Relaxed structures: LiAuCuIn

One point defect at a time was put into LiAuCuIn: Cu-on-Li antisite; Au-on-In antisite; In-on-Au antisite. The perfect cell has 32 atoms. Its lattice was held, and the atoms relaxed.

A neutral Cu-on-Li antisite in LiAuCuIn (F-43m), 32-atom cell, relaxed in PBEsol (VASP):
{"group": "F-43m", "cell": {"a": 12.477}, "sites": [["Au", "16e", 0.1248, 0.1248, 0.1248], ["Au", "16e", 0.1254, 0.1254, 0.6254], ["Cu", "4a", 0, 0, 0], ["Cu", "4b", 0, 0, 0.5], ["Cu", "4d", 0.25, 0.25, 0.75], ["Cu", "24g", 0.0019, 0.25, 0.25], ["In", "16e", 0.1245, 0.1245, 0.3755], ["In", "16e", 0.1261, 0.1261, 0.8739], ["Li", "4c", 0.25, 0.25, 0.25], ["Li", "24f", 0, 0, 0.2495]]}

A neutral Au-on-In antisite in LiAuCuIn (F-43m), 32-atom cell, relaxed in PBEsol (VASP):
{"group": "F-43m", "cell": {"a": 12.477}, "sites": [["Au", "4a", 0, 0, 0], ["Au", "4b", 0, 0, 0.5], ["Au", "4d", 0.25, 0.25, 0.75], ["Au", "24g", 0.0016, 0.25, 0.25], ["Cu", "16e", 0.1249, 0.1249, 0.3751], ["Cu", "16e", 0.1263, 0.1263, 0.8737], ["In", "4c", 0.25, 0.25, 0.25], ["In", "24f", 0, 0, 0.2517], ["Li", "16e", 0.1244, 0.1244, 0.1244], ["Li", "16e", 0.1311, 0.1311, 0.6311]]}

A neutral In-on-Au antisite in LiAuCuIn (F-43m), 32-atom cell, relaxed in PBEsol (VASP):
{"group": "F-43m", "cell": {"a": 12.477}, "sites": [["Au", "4b", 0, 0, 0.5], ["Au", "24g", 0.0009, 0.25, 0.75], ["Cu", "16e", 0.1247, 0.1247, 0.8753], ["Cu", "16e", 0.1259, 0.1259, 0.3741], ["In", "4a", 0, 0, 0], ["In", "4c", 0.25, 0.25, 0.25], ["In", "4d", 0.25, 0.25, 0.75], ["In", "24f", 0, 0, 0.2539], ["Li", "16e", 0.1258, 0.1258, 0.6258], ["Li", "16e", 0.1281, 0.1281, 0.1281]]}
